Relaxed structures: Zr3Ag3In2

In Zr3Ag3In2, one In atom in 8 (site 2 of 2) was replaced by Zn or Sn. All runs used one cell of 32 atoms, in which the atoms and the lattice relaxed.

Zn substituting for In (site 2 of 2) in Zr3Ag3In2 (Pmm2), 1 in 8, relaxed in PBEsol:
{"group": "Imm2", "cell": {"a": 10.112, "b": 11.9, "c": 10.459}, "sites": [["Ag", "4c", 0.246, 0.5, 0.0787], ["Ag", "4c", 0.2498, 0.5, 0.582], ["Ag", "8e", 0.2474, 0.3794, 0.832], ["Ag", "8e", 0.2495, 0.1237, 0.8297], ["In", "2a", 0, 0, 0.4171], ["In", "2a", 0, 0, 0.918], ["In", "2b", 0, 0.5, 0.4182], ["In", "8e", 0.2497, 0.2502, 0.5837], ["Zn", "2b", 0, 0.5, 0.9172], ["Zr", "4d", 0, 0.1279, 0.6683], ["Zr", "4d", 0, 0.129, 0.1682], ["Zr", "4d", 0, 0.2505, 0.4192], ["Zr", "4d", 0, 0.2571, 0.9192], ["Zr", "4d", 0, 0.3722, 0.6723], ["Zr", "4d", 0, 0.3726, 0.1659]]}
